Relaxed structures: BaIrSbO6

Films of BaIrSbO6 with (11-20) faces were cut to different thicknesses. Each has the bulk's composition, and bare surfaces. Indices refer to the conventional cell of the ordered crystal (P312). The in-plane lattice was held at the bulk's, and all atoms relaxed.

BaIrSbO6 (P312), spin-polarized, relaxed in HSE06:
{"group": "P312", "cell": {"a": 5.288, "c": 5.757}, "sites": [["Ba", "1c", "1/3", "2/3", 0], ["Ir", "1f", "2/3", "1/3", 0.5], ["O", "6l", 0.3382, 0.0568, 0.3087], ["Sb", "1b", 0, 0, 0.5]]}

BaIrSbO6 (P312), spin-polarized, relaxed in HISS:
{"group": "P312", "cell": {"a": 5.259, "c": 5.743}, "sites": [["Ba", "1c", "1/3", "2/3", 0], ["Ir", "1f", "2/3", "1/3", 0.5], ["O", "6l", 0.3372, 0.0559, 0.311], ["Sb", "1b", 0, 0, 0.5]]}

The (11-20) surface of BaIrSbO6 (P312), 5.3 Å film, spin-polarized, relaxed in r2SCAN:
18
Lattice="5.7626 0 0 0 9.184 0 0 0 17.735" pbc="T T F"
O 1.139 6.521 6.324
O 1.945 2.744 6.927
Sb 2.042 7.71 7.411
O 3.546 9.153 7.526
O 1.022 0.212 7.59
Ba 0.181 4.54 7.693
Ir 2.548 1.456 8.006
O 3.652 6.368 7.967
O 4.148 2.625 8.483
O 1.614 7.217 9.252
Ir 3.215 6.048 9.729
O 2.111 1.776 9.768
Ba 5.582 9.132 10.042
O 4.741 4.804 10.145
O 2.217 4.561 10.209
Sb 3.72 3.118 10.324
O 3.817 7.336 10.808
O 4.623 1.929 11.411

The (11-20) surface of BaIrSbO6 (P312), 5.3 Å film, spin-polarized, relaxed in PBEsol:
18
Lattice="5.7112 0 0 0 9.1836 0 0 0 17.735" pbc="T T F"
O 1.022 6.463 6.367
O 1.897 2.767 6.956
Sb 2.04 7.682 7.339
O 3.57 0.044 7.536
O 1.037 0.228 7.526
Ba 0.186 4.535 7.796
Ir 2.521 1.462 8.003
O 3.658 6.304 7.975
O 4.07 2.657 8.509
O 1.641 7.248 9.226
Ir 3.19 6.054 9.732
O 2.054 1.712 9.76
Ba 5.525 9.127 9.939
O 2.142 4.636 10.199
O 4.674 4.82 10.209
Sb 3.672 3.09 10.396
O 3.815 7.358 10.779
O 4.689 1.871 11.368

The (11-20) surface of BaIrSbO6 (P312), 8.0 Å film, spin-polarized, relaxed in r2SCAN:
27
Lattice="5.7626 0 0 0 9.184 0 0 0 20.3866" pbc="T T F"
O 3.646 2.429 6.331
O 1.458 6.357 6.601
O 1.952 0.145 6.807
Sb 2.498 7.574 7.545
Ba 5.68 4.628 7.65
Ir 3.181 1.403 7.662
O 4.084 9.039 8.026
O 3.773 6.269 8.401
O 1.852 1.975 8.82
O 4.283 2.599 8.907
O 1.748 7.708 9.341
O 1.774 4.692 9.518
Ba 0 0.315 10.193
Sb 2.881 3.205 10.193
Ir 2.881 6.238 10.193
O 3.989 4.692 10.868
O 4.015 7.708 11.045
O 1.48 2.599 11.48
O 3.911 1.975 11.567
O 1.989 6.269 11.985
O 1.679 9.039 12.361
Ir 2.582 1.403 12.725
Ba 0.082 4.628 12.737
Sb 3.264 7.574 12.841
O 3.811 0.145 13.579
O 4.305 6.357 13.786
O 2.116 2.429 14.055

The (11-20) surface of BaIrSbO6 (P312), 8.0 Å film, spin-polarized, relaxed in PBEsol:
27
Lattice="5.7112 0 0 0 9.1836 0 0 0 20.3866" pbc="T T F"
O 3.629 2.444 6.332
O 1.375 6.34 6.607
O 1.954 0.162 6.781
Sb 2.458 7.556 7.524
Ir 3.174 1.4 7.657
Ba 5.615 4.637 7.692
O 4.081 9.058 8.036
O 3.755 6.267 8.426
O 1.827 1.967 8.795
O 4.278 2.57 8.903
O 1.734 7.709 9.353
O 1.748 4.712 9.524
Ba 0 0.303 10.193
Sb 2.856 3.197 10.193
Ir 2.856 6.244 10.193
O 3.963 4.712 10.863
O 3.977 7.709 11.034
O 1.434 2.57 11.483
O 3.884 1.967 11.591
O 1.956 6.267 11.96
O 1.63 9.058 12.351
Ir 2.537 1.4 12.73
Ba 0.096 4.637 12.695
Sb 3.254 7.556 12.862
O 3.757 0.162 13.606
O 4.336 6.34 13.78
O 2.082 2.444 14.055

The (11-20) surface of BaIrSbO6 (P312), 8.0 Å film, spin-polarized, relaxed in HSE06 (doubtful: the run may have ended in a false, metastable or unconverged electronic or spin state):
27
Lattice="5.7571 0 0 0 9.1571 0 0 0 20.3866" pbc="T T F"
O 3.651 2.396 6.341
O 1.507 6.342 6.609
O 1.958 0.131 6.813
Ba 5.69 4.634 7.646
Sb 2.502 7.571 7.568
Ir 3.172 1.398 7.674
O 4.063 8.999 8.032
O 3.756 6.257 8.408
O 1.856 1.973 8.828
O 4.26 2.605 8.9
O 1.739 7.673 9.342
O 1.77 4.681 9.541
Ba 0 0.313 10.193
Sb 2.879 3.194 10.193
Ir 2.879 6.212 10.193
O 3.987 4.681 10.846
O 4.019 7.673 11.045
O 1.497 2.605 11.486
O 3.901 1.973 11.558
O 2.001 6.257 11.979
O 1.694 8.999 12.355
Ir 2.586 1.398 12.713
Ba 0.067 4.634 12.74
Sb 3.256 7.571 12.818
O 3.799 0.131 13.574
O 4.25 6.342 13.778
O 2.106 2.396 14.045

The (11-20) surface of BaIrSbO6 (P312), 8.0 Å film, spin-polarized, relaxed in HISS (doubtful: the run may have ended in a false, metastable or unconverged electronic or spin state):
27
Lattice="5.7455 0 0 0 9.108 0 0 0 20.3866" pbc="T T F"
O 3.633 2.384 6.365
O 1.535 6.313 6.624
O 1.961 0.119 6.841
Ba 5.68 4.61 7.644
Sb 2.505 7.533 7.588
Ir 3.163 1.392 7.686
O 4.043 8.945 8.04
O 3.751 6.24 8.417
O 1.865 1.956 8.85
O 4.237 2.6 8.908
O 1.741 7.627 9.341
O 1.784 4.646 9.531
Ba 0 0.318 10.193
Sb 2.873 3.175 10.193
Ir 2.873 6.178 10.193
O 3.961 4.646 10.855
O 4.005 7.627 11.046
O 3.88 1.956 11.537
O 1.509 2.6 11.479
O 1.994 6.24 11.97
O 1.703 8.945 12.347
Ir 2.583 1.392 12.7
Ba 0.065 4.61 12.743
Sb 3.241 7.533 12.798
O 3.785 0.119 13.546
O 4.21 6.313 13.762
O 2.113 2.384 14.022

The (11-20) surface of BaIrSbO6 (P312), 10.6 Å film, spin-polarized, relaxed in r2SCAN:
36
Lattice="5.7626 0 0 0 9.184 0 0 0 23.0382" pbc="T T F"
O 2.681 2.364 6.179
O 1.586 6.295 6.577
O 1.443 0.03 7.248
Ir 2.735 1.443 7.626
Sb 2.485 7.54 7.605
O 3.859 9.177 7.753
Ba 5.729 4.721 7.895
O 3.98 6.532 8.426
O 4.054 2.655 8.552
O 1.668 1.981 9.035
O 2.009 4.669 9.414
O 1.731 7.431 9.424
Ba 5.645 0.091 10.035
Sb 3 3.167 10.193
Ir 3.023 6.208 10.245
O 4.222 4.62 10.764
O 3.766 1.576 11.076
O 3.996 7.564 11.252
O 1.767 2.972 11.786
O 1.997 6.168 11.962
O 1.541 0.028 12.274
Ir 2.74 1.616 12.793
Sb 2.763 7.759 12.845
Ba 0.118 4.683 13.003
O 3.754 0.077 13.625
O 4.032 2.839 13.614
O 4.094 6.573 14.003
O 1.708 7.247 14.486
O 1.783 1.94 14.612
Ba 0.034 0.129 15.143
O 1.904 4.585 15.285
Sb 3.278 2.948 15.433
Ir 3.028 6.035 15.412
O 4.319 4.622 15.79
O 4.177 1.703 16.461
O 3.082 6.956 16.859

The (11-20) surface of BaIrSbO6 (P312), 10.6 Å film, spin-polarized, relaxed in PBEsol:
36
Lattice="5.7112 0 0 0 9.1836 0 0 0 23.0382" pbc="T T F"
O 2.848 2.378 6.202
O 1.495 6.267 6.589
O 1.508 0.072 7.13
Ir 2.798 1.43 7.646
Sb 2.452 7.532 7.561
O 3.895 9.162 7.815
Ba 5.668 4.689 7.864
O 3.919 6.451 8.43
O 4.081 2.658 8.603
O 1.673 1.962 9.016
O 1.945 4.68 9.433
O 1.726 7.492 9.412
Ba 5.614 0.123 10.059
Sb 2.967 3.162 10.22
Ir 2.972 6.199 10.208
O 4.155 4.666 10.802
O 3.758 1.579 11.142
O 3.966 7.56 11.188
O 1.745 2.968 11.85
O 1.953 6.171 11.896
O 1.556 0.074 12.236
Ir 2.739 1.607 12.83
Sb 2.745 7.754 12.818
Ba 0.097 4.715 12.979
O 3.766 0.088 13.605
O 3.985 2.901 13.626
O 4.038 6.553 14.023
O 1.631 7.25 14.435
O 1.792 1.859 14.608
Ba 0.043 0.097 15.175
O 1.816 4.57 15.223
Ir 2.913 6.022 15.392
Sb 3.259 2.94 15.477
O 4.203 4.663 15.908
O 4.216 1.675 16.449
O 2.864 6.97 16.837

The (11-20) surface of BaIrSbO6 (P312), 10.6 Å film, spin-polarized, relaxed in HSE06:
36
Lattice="5.7571 0 0 0 9.1571 0 0 0 23.0382" pbc="T T F"
O 2.703 2.318 6.172
O 1.607 6.287 6.577
O 1.476 0.022 7.222
Ir 2.747 1.435 7.623
Sb 2.479 7.523 7.624
O 3.852 9.146 7.785
Ba 5.719 4.742 7.881
O 3.944 6.502 8.434
O 4.026 2.674 8.541
O 1.681 1.955 9.018
O 1.964 4.649 9.446
O 1.709 7.41 9.419
Ba 5.651 0.087 10.107
Sb 2.984 3.16 10.184
Ir 2.989 6.191 10.254
O 4.183 4.612 10.757
O 3.783 1.603 11.065
O 3.981 7.521 11.26
O 1.776 2.942 11.778
O 1.974 6.182 11.973
O 1.575 0.033 12.282
Ir 2.768 1.612 12.784
Ba 0.106 4.665 12.932
Sb 2.773 7.738 12.854
O 3.793 0.071 13.592
O 4.048 2.832 13.619
O 4.076 6.534 14.02
O 1.731 7.252 14.497
O 1.813 1.923 14.605
Ba 0.038 0.163 15.157
O 1.905 4.567 15.253
Sb 3.278 2.944 15.414
Ir 3.01 6.014 15.416
O 4.281 4.601 15.816
O 4.151 1.708 16.461
O 3.054 6.897 16.866

The (11-20) surface of BaIrSbO6 (P312), 10.6 Å film, spin-polarized, relaxed in HISS:
36
Lattice="5.7455 0 0 0 9.108 0 0 0 23.0382" pbc="T T F"
O 2.658 2.296 6.203
O 1.633 6.262 6.612
O 1.471 0.009 7.262
Ir 2.728 1.43 7.643
Sb 2.475 7.491 7.663
O 3.822 9.094 7.802
Ba 5.709 4.721 7.899
O 3.996 2.668 8.548
O 3.933 6.482 8.456
O 1.684 1.946 9.038
O 1.718 7.371 9.438
O 1.973 4.622 9.458
Ba 5.635 0.077 10.102
Sb 2.977 3.141 10.189
Ir 2.989 6.152 10.27
O 4.168 4.575 10.759
O 3.764 1.593 11.052
O 3.962 7.488 11.278
O 1.783 2.934 11.76
O 1.981 6.147 11.986
O 1.578 0.021 12.279
Ir 2.757 1.598 12.768
Sb 2.769 7.695 12.85
Ba 0.11 4.631 12.936
O 3.772 0.068 13.58
O 4.027 2.817 13.6
O 4.061 6.5 14
O 1.75 7.222 14.49
O 1.812 1.928 14.582
Ba 0.037 0.167 15.139
O 1.924 4.54 15.236
Sb 3.271 2.937 15.375
Ir 3.018 5.984 15.395
O 4.275 4.563 15.776
O 4.113 1.708 16.426
O 3.087 6.85 16.835
